Relaxed structures: BaPtIn2

In BaPtIn2, a fraction x of the Ba atoms was replaced by Sr. Every composition used one cell of 16 atoms with 4 of these sites, and the atoms and the lattice relaxed.

BaPtIn2 (P21/m), relaxed in PBEsol (VASP):
{"group": "P2_1/m", "cell": {"a": 4.527, "b": 8.011, "c": 6.109, "beta": 111.6}, "sites": [["Ba", "2e", 0.0553, 0.75, 0.1097], ["In", "4f", 0.3395, 0.5558, 0.6793], ["Pt", "2e", 0.2219, 0.25, 0.4446]]}

SrPtIn2 (P21/m), relaxed in PBEsol (VASP):
{"group": "P2_1/m", "cell": {"a": 4.456, "b": 7.887, "c": 5.868, "beta": 112.26}, "sites": [["In", "4f", 0.3495, 0.0535, 0.699], ["Pt", "2e", 0.2194, 0.75, 0.4394], ["Sr", "2e", 0.0625, 0.25, 0.1251]]}
